Relaxed structures: Y2Co2Ga

One point defect at a time was put into Y2Co2Ga: Ga-on-Co antisite; Ga vacancy; Co-on-Ga antisite. The perfect cell has 30 atoms. Its lattice was held, and the atoms relaxed.

Y2Co2Ga (P4/mbm), spin-polarized, relaxed in r2SCAN:
{"group": "P4/mbm", "cell": {"a": 7.046, "c": 3.844}, "sites": [["Co", "4h", 0.113, 0.387, 0.5], ["Ga", "2b", 0, 0, 0.5], ["Y", "4g", 0.1837, 0.6837, 0]]}

Y2Co2Ga (P4/mbm), spin-polarized, relaxed in r2SCAN+rVV10:
{"group": "P4/mbm", "cell": {"a": 6.986, "c": 3.851}, "sites": [["Co", "4h", 0.1137, 0.3863, 0.5], ["Ga", "2b", 0, 0, 0.5], ["Y", "4g", 0.1835, 0.6835, 0]]}

A neutral Ga-on-Co antisite in Y2Co2Ga (P4/mbm), 30-atom cell, spin-polarized, relaxed in r2SCAN:
{"group": "Amm2", "cell": {"a": 11.533, "b": 9.964, "c": 9.964}, "sites": [["Co", "2a", 0, 0, 0.1275], ["Co", "4c", 0.3333, 0, 0.1133], ["Co", "4c", 0.3343, 0, 0.886], ["Co", "4d", 0, 0.1143, 0.4942], ["Co", "8f", 0.3362, 0.1136, 0.498], ["Ga", "2a", 0, 0, 0.8855], ["Ga", "4d", 0, 0.2455, 0.2501], ["Ga", "8f", 0.3352, 0.2491, 0.7511], ["Y", "2b", 0.5, 0, 0.3142], ["Y", "2b", 0.5, 0, 0.683], ["Y", "4c", 0.1715, 0, 0.3182], ["Y", "4c", 0.1726, 0, 0.6769], ["Y", "4e", 0.5, 0.1829, 0.0005], ["Y", "8f", 0.1708, 0.1841, 0.0038]]}

A neutral Ga-on-Co antisite in Y2Co2Ga (P4/mbm), 30-atom cell, spin-polarized, relaxed in PBEsol (doubtful: it relaxed to a cell whose proportions differ from the given one's by over 8%):
{"group": "Amm2", "cell": {"a": 11.883, "b": 9.457, "c": 9.457}, "sites": [["Co", "2a", 0, 0, 0.1397], ["Co", "4c", 0.3343, 0, 0.1162], ["Co", "4c", 0.3344, 0, 0.8819], ["Co", "4d", 0, 0.1168, 0.4924], ["Co", "8f", 0.3356, 0.1172, 0.4994], ["Ga", "2a", 0, 0, 0.8906], ["Ga", "4d", 0, 0.2452, 0.2437], ["Ga", "8f", 0.3357, 0.2489, 0.7507], ["Y", "2b", 0.5, 0, 0.3159], ["Y", "2b", 0.5, 0, 0.6828], ["Y", "4c", 0.1709, 0, 0.3163], ["Y", "4c", 0.1722, 0, 0.6781], ["Y", "4e", 0.5, 0.1823, 0.9998], ["Y", "8f", 0.1716, 0.1852, 0.0034]]}

A neutral Ga-on-Co antisite in Y2Co2Ga (P4/mbm), 30-atom cell, spin-polarized, relaxed in r2SCAN+rVV10:
{"group": "Amm2", "cell": {"a": 11.553, "b": 9.88, "c": 9.88}, "sites": [["Co", "2a", 0, 0, 0.1287], ["Co", "4c", 0.3336, 0, 0.1142], ["Co", "4c", 0.3342, 0, 0.8851], ["Co", "4d", 0, 0.1147, 0.4936], ["Co", "8f", 0.3363, 0.1144, 0.498], ["Ga", "2a", 0, 0, 0.8855], ["Ga", "4d", 0, 0.2458, 0.25], ["Ga", "8f", 0.3352, 0.2491, 0.7511], ["Y", "2b", 0.5, 0, 0.3147], ["Y", "2b", 0.5, 0, 0.6829], ["Y", "4c", 0.1715, 0, 0.3181], ["Y", "4c", 0.1724, 0, 0.6766], ["Y", "4e", 0.5, 0.1825, 0.0006], ["Y", "8f", 0.1707, 0.184, 0.0039]]}

A neutral Ga vacancy in Y2Co2Ga (P4/mbm), 30-atom cell, spin-polarized, relaxed in r2SCAN:
{"group": "P4/m", "cell": {"a": 7.046, "c": 11.533}, "sites": [["Co", "4j", 0.1412, 0.4269, 0], ["Co", "8l", 0.1148, 0.3889, 0.3328], ["Ga", "1c", 0.5, 0.5, 0], ["Ga", "2g", 0, 0, 0.3333], ["Ga", "2h", 0.5, 0.5, 0.3359], ["Y", "4k", 0.1819, 0.6837, 0.5], ["Y", "8l", 0.1833, 0.6883, 0.1697]]}

A neutral Ga vacancy in Y2Co2Ga (P4/mbm), 30-atom cell, spin-polarized, relaxed in PBEsol (doubtful: it relaxed to a cell whose proportions differ from the given one's by over 8%):
{"group": "P4/m", "cell": {"a": 6.687, "c": 11.883}, "sites": [["Co", "4j", 0.1465, 0.4227, 0], ["Co", "8l", 0.1282, 0.3948, 0.3309], ["Ga", "1c", 0.5, 0.5, 0], ["Ga", "2g", 0, 0, 0.3305], ["Ga", "2h", 0.5, 0.5, 0.3342], ["Y", "4k", 0.1792, 0.6849, 0.5], ["Y", "8l", 0.1786, 0.69, 0.1641]]}

A neutral Ga vacancy in Y2Co2Ga (P4/mbm), 30-atom cell, spin-polarized, relaxed in r2SCAN+rVV10:
{"group": "P4/m", "cell": {"a": 6.986, "c": 11.553}, "sites": [["Co", "4j", 0.1421, 0.4265, 0], ["Co", "8l", 0.1169, 0.3897, 0.3325], ["Ga", "1c", 0.5, 0.5, 0], ["Ga", "2g", 0, 0, 0.3327], ["Ga", "2h", 0.5, 0.5, 0.3352], ["Y", "4k", 0.1815, 0.684, 0.5], ["Y", "8l", 0.1822, 0.689, 0.1685]]}

A neutral Co-on-Ga antisite in Y2Co2Ga (P4/mbm), 30-atom cell, spin-polarized, relaxed in r2SCAN:
{"group": "P4/m", "cell": {"a": 7.046, "c": 11.533}, "sites": [["Co", "1a", 0, 0, 0], ["Co", "4j", 0.0816, 0.3531, 0], ["Co", "8l", 0.1093, 0.3821, 0.3339], ["Ga", "1c", 0.5, 0.5, 0], ["Ga", "2g", 0, 0, 0.3393], ["Ga", "2h", 0.5, 0.5, 0.3368], ["Y", "4k", 0.1853, 0.6802, 0.5], ["Y", "8l", 0.189, 0.6798, 0.1693]]}

A neutral Co-on-Ga antisite in Y2Co2Ga (P4/mbm), 30-atom cell, spin-polarized, relaxed in PBEsol (doubtful: it relaxed to a cell whose proportions differ from the given one's by over 8%):
{"group": "P4/m", "cell": {"a": 6.687, "c": 11.883}, "sites": [["Co", "1a", 0, 0, 0], ["Co", "4j", 0.0924, 0.3579, 0], ["Co", "8l", 0.1148, 0.3801, 0.3327], ["Ga", "1c", 0.5, 0.5, 0], ["Ga", "2g", 0, 0, 0.337], ["Ga", "2h", 0.5, 0.5, 0.3339], ["Y", "4k", 0.1842, 0.6816, 0.5], ["Y", "8l", 0.1852, 0.6819, 0.1668]]}

A neutral Co-on-Ga antisite in Y2Co2Ga (P4/mbm), 30-atom cell, spin-polarized, relaxed in r2SCAN+rVV10:
{"group": "P4/m", "cell": {"a": 6.986, "c": 11.553}, "sites": [["Co", "1a", 0, 0, 0], ["Co", "4j", 0.0833, 0.3542, 0], ["Co", "8l", 0.1099, 0.3811, 0.334], ["Ga", "1c", 0.5, 0.5, 0], ["Ga", "2g", 0, 0, 0.3383], ["Ga", "2h", 0.5, 0.5, 0.3365], ["Y", "4k", 0.185, 0.6801, 0.5], ["Y", "8l", 0.1886, 0.6799, 0.1692]]}
